InTaSe4 (P-6m2)

The starting structure is that of NbSe2 (P6_3/mmc), with Nb replaced by equal parts of In and Ta in one ordered arrangement.

VASP relaxed the cell in r2SCAN+D3(BJ), with PBE PAW potentials (Se, In_d, Ta_pv), a 450 eV cutoff, Gaussian smearing of 0.1 eV. A copy was also relaxed with PBE+D3(BJ) (GPAW) and optB88-vdW (VASP).

Computing times, on virtual CPUs of a shared server
Method | k-points | One run
r2SCAN+D3(BJ) (VASP) | 13×13×3 | not given
r2SCAN+D3(BJ) (GPAW) | 13×13×3 | 2.4 min on 4 CPUs
PBE+D3(BJ) (GPAW) | 13×13×3 | 2 min on 2 CPUs
optB88-vdW (VASP) | 13×13×3 | not given
r2SCAN (GPAW) | 13×13×3 | 2.5 min on 4 CPUs
One run is the wall time to compute the 6-atom cell from scratch, at fixed geometry with those k-points, plus any analysis of its bands, orbitals and charges, which differs between methods.

A machine-learned potential finds that this structure, once disturbed, distorts and gains at least 64 meV per atom. The density of states is a broadened average over interpolated bands, and can be 20% or more from the value at the Fermi level itself. The k-mesh alone can make changes of about 3% in the density of states, so its trend here is hardly resolved.

The crystal is hexagonal (P-6m2). Its primitive cell in fractional coordinates:
a, b, c = 3.544, 3.544, 13.078 Å; α, β, γ = 90°, 90°, 120°
Se 0.3333 0.6667 0.8748
Se 0.6667 0.3333 0.3628
Se 0.3333 0.6667 0.1252
Se 0.6667 0.3333 0.6372
In 0 0 0.5
Ta 0 0 0

Method | Formation energy (eV/atom) | Volume per atom (Å³) | Density of states at E_F (states/eV per atom)
r2SCAN+D3(BJ) | −0.516 | 23.71 | 0.75
PBE+D3(BJ) | −0.413 | 22.70 | 0.79
optB88-vdW | −0.415 | 24.26 | 0.81

It has no band gap in r2SCAN+D3(BJ), and the states at the Fermi level are mainly Se p and Ta d.